Crystal record: TaWMo3S10 (Cm)

The starting structure is that of MoS2 (R3m), with 1/5 of the Mo replaced by W and 1/5 of the Mo replaced by Ta in one ordered arrangement.

r2SCAN+D3(BJ): meta-GGA DFT (our DFT code), gave the structure
HSE06+D3(BJ): hybrid DFT (our DFT code), at the r2SCAN+D3(BJ) geometry
rVV10: plane-wave DFT (our DFT code), relaxed for itself
HSE12s: hybrid DFT (our DFT code), at the r2SCAN+D3(BJ) geometry

Computing times, on virtual CPUs of a shared AMD EPYC server
Method | k-points | One run
r2SCAN+D3(BJ) (our DFT code) | 10×10×10 | 4.7 min on 8 CPUs
r2SCAN+D3(BJ) (VASP) | 10×10×10 | not given
rVV10 (our DFT code) | 10×10×10 | 2.2 min on 4 CPUs
r2SCAN (our DFT code) | 10×10×10 | 3.5 min on 4 CPUs
HSE06+D3(BJ) (our DFT code) | 10×10×10 | 3.1 min on 16 CPUs
HSE12s (our DFT code) | 10×10×10 | 3.8 min on 16 CPUs
One run is the wall time to compute the 15-atom cell from scratch, at fixed geometry with those k-points, plus any analysis of its bands, orbitals and charges, which differs between methods.

The formation energy's elemental references include the S8 molecule. HSE06+D3(BJ) tends to make a metal's bands too wide and its moments too large, so a GGA is often nearer to measurement. HSE12s tends to make a metal's bands too wide and its moments too large, so a GGA is often nearer to measurement. HSE12s is a refit of the screened hybrid HSE06, with more exact exchange of half the range. The density of states is a broadened average over interpolated bands, and can be 20% or more from the value at the Fermi level itself.

The crystal is monoclinic (Cm). Its primitive cell in POSCAR format:
TaWMo3S10
1.0
0 -3.2103 0
-6.124 1.6052 -0.0727
-1.9624 1.6052 -13.7734
S Mo Ta W
10 3 1 1
Direct
0.8154 0.7431 0.8877
0.0558 0.259 0.8527
0.2139 0.7466 0.6812
0.45 0.2533 0.6467
0.6137 0.7462 0.4812
0.8504 0.2536 0.4472
0.0146 0.746 0.2833
0.2523 0.2552 0.2494
0.4162 0.7471 0.0853
0.6536 0.2558 0.0514
0.7982 0.9999 0.5964
0.1992 0.0002 0.3982
0.6009 0.001 0.2008
0.4015 0.0012 0.8017
0.0022 0.0017 0.0028

Formation energy (eV/atom): r2SCAN+D3(BJ) gives −1.094, rVV10 gives −0.991
Volume per atom (Å³): r2SCAN+D3(BJ) gives 18.02, rVV10 gives 18.67
Density of states within 0.4 eV of E_F (states/eV per atom): r2SCAN+D3(BJ) gives 0.22, HSE06+D3(BJ) gives 0.17, rVV10 gives 0.26, HSE12s gives 0.18

It has no band gap in r2SCAN+D3(BJ), and the states at the Fermi level are mainly Mo d, S p and Ta d. It has none in HSE06+D3(BJ) or HSE12s either.